Relaxed structures: MgZnO2

The amount of Al in MgZnO2 was varied, by putting it in place of one Mg atom (site 2 of 3) in cells of 36 and 24 atoms. In each cell the atoms and the lattice relaxed.

Al substituting for Mg (site 2 of 3) in MgZnO2 (P3m1), 11.1% Al, relaxed in PBEsol (VASP):
{"group": "P31m", "cell": {"a": 5.67, "c": 15.341}, "sites": [["Al", "1a", 0, 0, 0.0003], ["Mg", "1a", 0, 0, 0.6606], ["Mg", "2b", "1/3", "2/3", 0.6668], ["Mg", "2b", "1/3", "2/3", 0.9941], ["Mg", "3c", 0, 0.3371, 0.1636], ["O", "1a", 0, 0, 0.1171], ["O", "1a", 0, 0, 0.4656], ["O", "1a", 0, 0, 0.7915], ["O", "2b", "1/3", "2/3", 0.122], ["O", "2b", "1/3", "2/3", 0.4625], ["O", "2b", "1/3", "2/3", 0.8006], ["O", "3c", 0, 0.304, 0.9661], ["O", "3c", 0, 0.331, 0.2913], ["O", "3c", 0, 0.3364, 0.6323], ["Zn", "1a", 0, 0, 0.3358], ["Zn", "2b", "1/3", "2/3", 0.333], ["Zn", "3c", 0, 0.3268, 0.8298], ["Zn", "3c", 0, 0.3361, 0.5012]]}

Al substituting for Mg (site 2 of 3) in MgZnO2 (P3m1), 16.7% Al, spin-polarized, relaxed in PBEsol (VASP):
24
Lattice="3.2506 0 0 -1.6253 2.8151 0 0 0 31.3761" pbc="T T T"
Al 1.625 0.938 0.155
O 1.625 0.938 1.965
Mg 0 0 2.686
O 0 0 4.616
Zn 1.625 0.938 5.336
O 1.625 0.938 7.294
Zn 0 0 7.937
O 0 0 9.913
Mg 1.625 0.938 10.49
O 1.625 0.938 12.474
Zn 0 0 13.103
O 0 0 15.083
Mg 1.625 0.938 15.64
O 1.625 0.938 17.622
Mg 0 0 18.219
O 0 0 20.209
Zn 1.625 0.938 20.826
O 1.625 0.938 22.823
Zn 0 0 23.418
O 0 0 25.417
Mg 1.625 0.938 25.951
O 1.625 0.938 27.975
Zn 0 0 28.573
O 0 0 31.276
